Relaxed structures: TaMo4

In TaMo4, every Mo atom was replaced by Nb or W. Each began in the structure of TaMo4, and the atoms and the lattice relaxed within its symmetry.

TaMo4 (I4/mmm), relaxed in mBEEF (VASP):
{"group": "I4/mmm", "cell": {"a": 3.151, "c": 15.824}, "sites": [["Mo", "4e", 0, 0, 0.1994], ["Mo", "4e", 0, 0, 0.3969], ["Ta", "2a", 0, 0, 0]]}

TaMo4 (I4/mmm), relaxed in r2SCAN+SOC (our DFT code):
{"group": "I4/mmm", "cell": {"a": 3.173, "c": 15.952}, "sites": [["Mo", "4e", 0, 0, 0.1995], ["Mo", "4e", 0, 0, 0.3965], ["Ta", "2a", 0, 0, 0]]}

TaMo4 (I4/mmm), relaxed in rev-vdW-DF2 (CP2K):
{"group": "I4/mmm", "cell": {"a": 3.171, "c": 15.935}, "sites": [["Mo", "4e", 0, 0, 0.1996], ["Mo", "4e", 0, 0, 0.3967], ["Ta", "2a", 0, 0, 0]]}

TaNb4 (I4/mmm), relaxed in PBEsol (our DFT code):
{"group": "I4/mmm", "cell": {"a": 3.272, "c": 16.393}, "sites": [["Nb", "4e", 0, 0, 0.1999], ["Nb", "4e", 0, 0, 0.3994], ["Ta", "2a", 0, 0, 0]]}

TaNb4 (I4/mmm), relaxed in mBEEF (VASP):
{"group": "I4/mmm", "cell": {"a": 3.268, "c": 16.37}, "sites": [["Nb", "4e", 0, 0, 0.1997], ["Nb", "4e", 0, 0, 0.4], ["Ta", "2a", 0, 0, 0]]}

TaNb4 (I4/mmm), relaxed in r2SCAN+SOC (our DFT code):
{"group": "I4/mmm", "cell": {"a": 3.302, "c": 16.52}, "sites": [["Nb", "4e", 0, 0, 0.1998], ["Nb", "4e", 0, 0, 0.3994], ["Ta", "2a", 0, 0, 0]]}

TaNb4 (I4/mmm), relaxed in rev-vdW-DF2 (CP2K):
{"group": "I4/mmm", "cell": {"a": 3.292, "c": 16.489}, "sites": [["Nb", "4e", 0, 0, 0.1999], ["Nb", "4e", 0, 0, 0.3994], ["Ta", "2a", 0, 0, 0]]}

TaW4 (I4/mmm), relaxed in PBEsol (our DFT code):
{"group": "I4/mmm", "cell": {"a": 3.171, "c": 15.923}, "sites": [["Ta", "2a", 0, 0, 0], ["W", "4e", 0, 0, 0.1998], ["W", "4e", 0, 0, 0.3972]]}

TaW4 (I4/mmm), relaxed in mBEEF (VASP):
{"group": "I4/mmm", "cell": {"a": 3.152, "c": 15.835}, "sites": [["Ta", "2a", 0, 0, 0], ["W", "4e", 0, 0, 0.1997], ["W", "4e", 0, 0, 0.3972]]}

TaW4 (I4/mmm), relaxed in r2SCAN+SOC (our DFT code):
{"group": "I4/mmm", "cell": {"a": 3.187, "c": 16.005}, "sites": [["Ta", "2a", 0, 0, 0], ["W", "4e", 0, 0, 0.1998], ["W", "4e", 0, 0, 0.397]]}

TaW4 (I4/mmm), relaxed in rev-vdW-DF2 (CP2K):
{"group": "I4/mmm", "cell": {"a": 3.186, "c": 15.999}, "sites": [["Ta", "2a", 0, 0, 0], ["W", "4e", 0, 0, 0.1998], ["W", "4e", 0, 0, 0.3971]]}

TaNb4 (I4/mmm), held on the lattice of TaMo4, relaxed in r2SCAN (our DFT code):
{"group": "I4/mmm", "cell": {"a": 3.173, "c": 15.955}, "sites": [["Nb", "4e", 0, 0, 0.1999], ["Nb", "4e", 0, 0, 0.3991], ["Ta", "2a", 0, 0, 0]]}

TaNb4 (I4/mmm), held on the lattice of TaMo4, relaxed in PBEsol (our DFT code):
{"group": "I4/mmm", "cell": {"a": 3.152, "c": 15.84}, "sites": [["Nb", "4e", 0, 0, 0.1999], ["Nb", "4e", 0, 0, 0.3991], ["Ta", "2a", 0, 0, 0]]}

TaNb4 (I4/mmm), held on the lattice of TaMo4, relaxed in mBEEF (VASP):
{"group": "I4/mmm", "cell": {"a": 3.15, "c": 15.826}, "sites": [["Nb", "4e", 0, 0, 0.1998], ["Nb", "4e", 0, 0, 0.3997], ["Ta", "2a", 0, 0, 0]]}

TaNb4 (I4/mmm), held on the lattice of TaMo4, relaxed in r2SCAN+SOC (our DFT code):
{"group": "I4/mmm", "cell": {"a": 3.173, "c": 15.952}, "sites": [["Nb", "4e", 0, 0, 0.1999], ["Nb", "4e", 0, 0, 0.3991], ["Ta", "2a", 0, 0, 0]]}

TaNb4 (I4/mmm), held on the lattice of TaMo4, relaxed in rev-vdW-DF2 (CP2K):
{"group": "I4/mmm", "cell": {"a": 3.171, "c": 15.935}, "sites": [["Nb", "4e", 0, 0, 0.1999], ["Nb", "4e", 0, 0, 0.3992], ["Ta", "2a", 0, 0, 0]]}
